Computed properties of La2AgAuGa4 (Amm2)

La2AgAuGa4 was modelled from LaAuGa2 (Cmcm) by replacing 50% of the Au by Ag in an ordered pattern.

How was it computed?
The geometry is from r2SCAN (our DFT code, 500 eV cutoff) under symmetry constraints. Values from the hybrid HSE06 (our DFT code) and PBEsol (our DFT code) follow a separate relaxation.

Computing times, on virtual CPUs of a shared AMD EPYC server
Method | k-points | One run
r2SCAN (our DFT code) | 9×9×6 | 2.8 min on 1 CPU
PBEsol (our DFT code) | 9×9×6 | 1.7 min on 1 CPU
r2SCAN+SOC (our DFT code) | 9×9×6 | 2 min on 4 CPUs
HSE06 (our DFT code) | 7×7×5 | 84 s on 6 CPUs
HSEsol+SOC (our DFT code) | 7×7×5 | 5.5 min on 16 CPUs
One run is the wall time to compute the 8-atom cell from scratch, at fixed geometry with those k-points, plus any analysis of its bands, orbitals and charges, which differs between methods.

HSE06 tends to make a metal's bands too wide and its moments too large, so a GGA is often nearer to measurement. The density of states is a broadened average over interpolated bands, and can be 20% or more from the value at the Fermi level itself.

Where are the atoms?
{"space_group": "Amm2 (No. 38)", "abc_angstrom": [6.709, 4.757, 10.608], "angles": [90, 90, 90], "sites": [["Ga", "4c", 0.3066, 0, 0.3837], ["Ga", "4c", 0.1942, 0, 0.6162], ["La", "2b", 0.5, 0, 0.1036], ["La", "2a", 0, 0, 0.8965], ["Ag", "2b", 0.5, 0, 0.8018], ["Au", "2a", 0, 0, 0.1982]]}

What does the calculation predict?
Formation energy (eV/atom): r2SCAN gives −0.637, HSE06 gives −0.653, PBEsol gives −0.624
Volume per atom (Å³): r2SCAN gives 21.16, HSE06 gives 21.25, PBEsol gives 20.43
Bulk modulus (GPa): r2SCAN gives 79, HSE06 gives 76, PBEsol gives 85
Density of states within 0.4 eV of E_F (states/eV per atom): r2SCAN gives 0.36, HSE06 gives 0.30, PBEsol gives 0.38

It has no band gap in r2SCAN. It has none in HSE06 or HSEsol+SOC either. VdW-DF2 in the program VASP disagrees on the volume per atom, giving 24.36 Å³. PBEsol in the program GPAW has no result, as it didn't converge within the allowed steps.

What is known of its stability?
At 0 K, PBEsol finds no imaginary vibration at the zone centre. Its r2SCAN energy of mixing from LaAuGa2 and LaAgGa2 in the Cmcm structure is +3 meV/atom.